Crystal record: IrGe (P4/nmm)

This crystal was derived from NiGe (P4/nmm) by replacing Ni by Ir.

Method
r2SCAN: meta-GGA DFT (our DFT code), gave the structure
HSE06: hybrid DFT (our DFT code), relaxed for itself

Computing times, on virtual CPUs of a shared AMD EPYC server
Method | k-points | One run
r2SCAN (our DFT code) | 12×12×8 | 27 s on 1 CPU
r2SCAN+rVV10 (our DFT code) | 12×12×8 | 51 s on 2 CPUs
HSE06 (our DFT code) | 10×10×7 | 41 s on 4 CPUs
One run is the wall time to compute the 4-atom cell from scratch, at fixed geometry with those k-points, plus any analysis of its bands, orbitals and charges, which differs between methods.

A machine-learned potential finds that this structure, once disturbed, distorts and gains at least 62 meV per atom. The plasma energy is the unscreened one, from the bands' slopes on the Fermi surface, which was sampled on a fine grid of its own, and not on the k-mesh. It is not the plasmon's energy, which is shifted by transitions between bands. Among metals that have been measured, Drude fits to optical data mostly come within 10% of such values for simple and noble metals. They are up to about 40% lower for transition metals and their compounds, and lower still for strongly correlated ones. The mean over directions is a root mean square, and can be far from the value in any one direction: here the values in the basal plane and along c differ by a factor of up to 1.5. Spin-orbit coupling can matter with Ir: in tests on metals with 5d elements, it lowered the plasma energy by 5% typically and 17% at most. The product ρλ of resistivity and mean free path follows from the Fermi surface alone, which was sampled on a fine grid of its own, and not on the k-mesh. It assumes one mean free path λ for all electrons, and gives neither ρ nor λ by itself. The smaller it is, the less resistivity a thin film's or wire's surfaces add. As a guide to real films it is rough: among metals that have been measured, fits to resistivity against thickness match it for some, and are larger for most, at times tenfold. The mean over directions is a harmonic one, and can be far from the value in any one direction: here the values in the basal plane and along c differ by a factor of up to 3.1. Spin-orbit coupling can matter with Ir: in tests on W and Pt, it raised ρλ by 10 to 25%. HSE06 tends to make a metal's bands too wide and its moments too large, so a GGA is often nearer to measurement.

Structure
The crystal is tetragonal (P4/nmm). Its primitive cell in extended XYZ format, in Å:
4
Lattice="3.3941 0 0 0 3.3941 0 0 0 5.2584" pbc="T T T"
Ir 1.697 0 0.977
Ir 0 1.697 4.281
Ge 1.697 0 3.496
Ge 0 1.697 1.763

Stability
At 0 K, PBEsol in our DFT code finds it unstable against strain, though BLYP in the program VASP finds no imaginary vibration at the zone centre.

Properties
Formation energy (eV/atom): r2SCAN gives −0.039, HSE06 gives −0.158
Volume per atom (Å³): r2SCAN gives 15.14, HSE06 gives 14.94
Drude plasma energy (mean over directions), in eV: r2SCAN gives 5.84
Resistivity times mean free path, ρλ (mean over directions), in 10⁻¹⁶ Ω m²: r2SCAN gives 8.3

It has no band gap in r2SCAN, and the states at the Fermi level are mainly Ir d. It has none in HSE06 either. Local-orbital BLYP in the program SIESTA disagrees on the volume per atom, giving 16.71 Å³. BLYP in the program VASP disagrees on the volume per atom, giving 16.67 Å³.

Experiment
A sample of this composition has been made, with a cell that fits Pnma (Hirai et al., 2013).